Relaxed structures: KBiTi2O6

Hydrostatic pressure was applied to KBiTi2O6. The atoms and the lattice relaxed at each pressure.

KBiTi2O6 (Fm-3m), unstable to distortion according to a learned potential, relaxed in PBE+SOC (our DFT code):
{"group": "Fm-3m", "cell": {"a": 7.855}, "sites": [["Bi", "4b", 0, 0, 0.5], ["K", "4a", 0, 0, 0], ["O", "24d", 0, 0.25, 0.25], ["Ti", "8c", 0.25, 0.25, 0.25]]}

KBiTi2O6 (Fm-3m), at 2 GPa, relaxed in r2SCAN (our DFT code):
{"group": "Fm-3m", "cell": {"a": 7.757}, "sites": [["Bi", "4b", 0, 0, 0.5], ["K", "4a", 0, 0, 0], ["O", "24d", 0, 0.25, 0.25], ["Ti", "8c", 0.25, 0.25, 0.25]]}

KBiTi2O6 (Fm-3m), at 2 GPa, relaxed in PBE (Quantum ESPRESSO):
{"group": "Fm-3m", "cell": {"a": 7.813}, "sites": [["Bi", "4b", 0, 0, 0.5], ["K", "4a", 0, 0, 0], ["O", "24d", 0, 0.25, 0.25], ["Ti", "8c", 0.25, 0.25, 0.25]]}

KBiTi2O6 (Fm-3m), at 2 GPa, relaxed in PBE+SOC (our DFT code):
{"group": "Fm-3m", "cell": {"a": 7.825}, "sites": [["Bi", "4b", 0, 0, 0.5], ["K", "4a", 0, 0, 0], ["O", "24d", 0, 0.25, 0.25], ["Ti", "8c", 0.25, 0.25, 0.25]]}

KBiTi2O6 (Fm-3m), at 4 GPa, relaxed in r2SCAN (our DFT code):
{"group": "Fm-3m", "cell": {"a": 7.732}, "sites": [["Bi", "4b", 0, 0, 0.5], ["K", "4a", 0, 0, 0], ["O", "24d", 0, 0.25, 0.25], ["Ti", "8c", 0.25, 0.25, 0.25]]}

KBiTi2O6 (Fm-3m), at 4 GPa, relaxed in PBE (Quantum ESPRESSO):
{"group": "Fm-3m", "cell": {"a": 7.785}, "sites": [["Bi", "4b", 0, 0, 0.5], ["K", "4a", 0, 0, 0], ["O", "24d", 0, 0.25, 0.25], ["Ti", "8c", 0.25, 0.25, 0.25]]}

KBiTi2O6 (Fm-3m), at 4 GPa, relaxed in PBE+SOC (our DFT code):
{"group": "Fm-3m", "cell": {"a": 7.797}, "sites": [["Bi", "4b", 0, 0, 0.5], ["K", "4a", 0, 0, 0], ["O", "24d", 0, 0.25, 0.25], ["Ti", "8c", 0.25, 0.25, 0.25]]}

KBiTi2O6 (Fm-3m), at 6 GPa, relaxed in r2SCAN (our DFT code):
{"group": "Fm-3m", "cell": {"a": 7.708}, "sites": [["Bi", "4b", 0, 0, 0.5], ["K", "4a", 0, 0, 0], ["O", "24d", 0, 0.25, 0.25], ["Ti", "8c", 0.25, 0.25, 0.25]]}

KBiTi2O6 (Fm-3m), at 6 GPa, relaxed in PBE (Quantum ESPRESSO):
{"group": "Fm-3m", "cell": {"a": 7.759}, "sites": [["Bi", "4b", 0, 0, 0.5], ["K", "4a", 0, 0, 0], ["O", "24d", 0, 0.25, 0.25], ["Ti", "8c", 0.25, 0.25, 0.25]]}

KBiTi2O6 (Fm-3m), at 6 GPa, relaxed in PBE+SOC (our DFT code):
{"group": "Fm-3m", "cell": {"a": 7.77}, "sites": [["Bi", "4b", 0, 0, 0.5], ["K", "4a", 0, 0, 0], ["O", "24d", 0, 0.25, 0.25], ["Ti", "8c", 0.25, 0.25, 0.25]]}

KBiTi2O6 (Fm-3m), at 8 GPa, relaxed in r2SCAN (our DFT code):
{"group": "Fm-3m", "cell": {"a": 7.685}, "sites": [["Bi", "4b", 0, 0, 0.5], ["K", "4a", 0, 0, 0], ["O", "24d", 0, 0.25, 0.25], ["Ti", "8c", 0.25, 0.25, 0.25]]}

KBiTi2O6 (Fm-3m), at 8 GPa, relaxed in PBE (Quantum ESPRESSO):
{"group": "Fm-3m", "cell": {"a": 7.734}, "sites": [["Bi", "4b", 0, 0, 0.5], ["K", "4a", 0, 0, 0], ["O", "24d", 0, 0.25, 0.25], ["Ti", "8c", 0.25, 0.25, 0.25]]}

KBiTi2O6 (Fm-3m), at 8 GPa, relaxed in PBE+SOC (our DFT code):
{"group": "Fm-3m", "cell": {"a": 7.744}, "sites": [["Bi", "4b", 0, 0, 0.5], ["K", "4a", 0, 0, 0], ["O", "24d", 0, 0.25, 0.25], ["Ti", "8c", 0.25, 0.25, 0.25]]}
